Relaxed structures: K2TaNbO6

In K2TaNbO6, every K atom was replaced by Li, Na or Cs. Each began in the structure of K2TaNbO6, and the atoms and the lattice relaxed within its symmetry.

Cs2TaNbO6 (Imm2), unstable to distortion according to a learned potential, relaxed in PBEsol (doubtful: it relaxed to a cell whose proportions differ from the given one's by over 8%):
{"group": "Imm2", "cell": {"a": 6.639, "b": 7.473, "c": 6.815}, "sites": [["Cs", "4d", 0, 0.2464, 0.5066], ["Nb", "2a", 0, 0, 0.0203], ["O", "4c", 0.2058, 0, 0.1879], ["O", "4c", 0.214, 0.5, 0.2176], ["O", "4d", 0, 0.2599, 0.9438], ["Ta", "2b", 0, 0.5, 0.0518]]}

Cs2TaNbO6 (Imm2), unstable to distortion according to a learned potential, relaxed in r2SCAN:
{"group": "Imm2", "cell": {"a": 6.869, "b": 7.389, "c": 7.035}, "sites": [["Cs", "4d", 0, 0.2473, 0.5105], ["Nb", "2a", 0, 0, 0.0253], ["O", "4c", 0.1993, 0, 0.1856], ["O", "4c", 0.2067, 0.5, 0.2139], ["O", "4d", 0, 0.2605, 0.9419], ["Ta", "2b", 0, 0.5, 0.055]]}
